Monoclinic CsNi2P6O18 from first principles

The starting structure is that of CsMn2P6O18 (P-1), with Mn replaced by Ni.

Method
VASP relaxed the atoms and the lattice in PBE+U, with PBE PAW potentials (O, P, Ni_pv, Cs_sv), a 520 eV cutoff, Gaussian smearing of 0.05 eV, U = 6.2 eV on Ni d and 5×3×3 k-points along the computed cell's own vectors. r2SCAN was run once at that geometry, with no U, from the same starting spins. The spins are collinear and spin–orbit coupling is left out, so no moment has an orbital part. An atom's moment is the part within a sphere round it, so the atoms' moments needn't add up to the cell's. In a test, such moments on V to Ni lay typically 0.2 to 0.4 μB from measured ordered moments. In a test, a search of spin orders like the one below ended with antiparallel spins for three in four known antiferromagnets, and with parallel ones for seven in eight ferromagnets.

Computing times, on virtual CPUs of a shared Intel Xeon server
Method | k-points | Work | Runs | Total CPU time
PBE+U (VASP) | 5×3×3 | 1 cell of 27 atoms, relaxed | 15 | 25 h
r2SCAN (VASP) | 5×3×3 | 1 cell of 27 atoms, fixed geometry | 1 | 4.1 h
A total includes any relaxation, mostly from another method's geometry, and further runs for band edges, spin states, other properties or references, whose cells and meshes can differ.

In a metal, r2SCAN tends to overstate moments. The PBE+U formation energy is against the pure elements, each relaxed by the same method but with no U on Ni. It includes the fitted corrections of Wang et al. (2021) that the Materials Project uses: −0.687 eV for each O and −2.541 eV for each Ni. In a test on known compounds, such values lay typically 0.05 eV per atom from measured enthalpies, and over 0.18 in one case of ten. It doesn't show whether the crystal is stable against other compounds.

Structure
The crystal is monoclinic (C2/m). Its 27-atom cell in extended XYZ format, in Å:
27
Lattice="5.1404 -0.0254 -0.0407 2.3607 8.7963 -0.0618 2.3843 -0.6199 8.7683" pbc="T T T"
O 5.424 3.401 0.708
O 4.462 4.75 7.958
O 4.454 7.649 5.24
O 5.431 0.503 3.426
O 6.082 2.937 3.116
O 3.803 5.214 5.55
O 6.04 5.243 2.402
O 3.845 2.908 6.264
O 3.838 6.075 3.294
O 6.048 2.077 5.372
O 7.167 4.392 7.099
O 2.719 3.759 1.567
O 2.725 1.33 3.845
O 7.161 6.822 4.82
O 5.614 1.941 7.835
O 4.271 6.21 0.83
O 4.286 0.442 6.24
O 5.6 7.71 2.426
P 6.381 3.794 1.798
P 3.504 4.357 6.868
P 3.499 6.583 4.78
P 6.387 1.568 3.886
P 4.948 1.769 6.496
P 4.937 6.382 2.17
Ni 3.751 4.385 -0.051
Ni 3.762 -0.323 4.364
Cs 0 0 0

Spin moments in μB, in the same order of atoms:
PBE+U: −0.02 −0.02 −0.02 −0.02 −0.03 −0.03 0.00 0.00 0.00 0.00 −0.06 −0.06 −0.06 −0.06 −0.02 −0.02 −0.02 −0.02 0.01 0.01 0.01 0.01 0.01 0.01 1.74 1.74 0.00
r2SCAN: 0.07 0.07 0.05 0.05 0.02 0.02 0.00 0.00 0.00 0.00 0.08 0.08 0.10 0.10 0.06 0.06 0.07 0.07 0.00 0.00 0.00 0.00 0.00 0.00 1.92 1.97 0.00

Results
Net spin moment of the 27-atom cell: PBE+U gives 3.00 μB, r2SCAN gives 5.01 μB
Formation energy: PBE+U gives −2.420 eV/atom
Volume: PBE+U gives 14.73 Å³ per atom

In PBE+U the state given has parallel spins, and no gap or one of under 0.1 eV. Its spins started with sizes of 3 μB on Ni. The crystal was first relaxed from a start with parallel spins, and one other pattern of signs was then tried at that geometry. The first state is the one given. The other had antiparallel spins that cancel, and lay 37 meV per atom of Ni above it. An order that wasn't tried may lie lower. The relaxation kept the symmetry of the atoms and their starting spins. Any distortions of under 0.02 Å were then averaged out. The crystal started in the space group P-1 and ended in C2/m. r2SCAN reached another spin state than PBE+U did.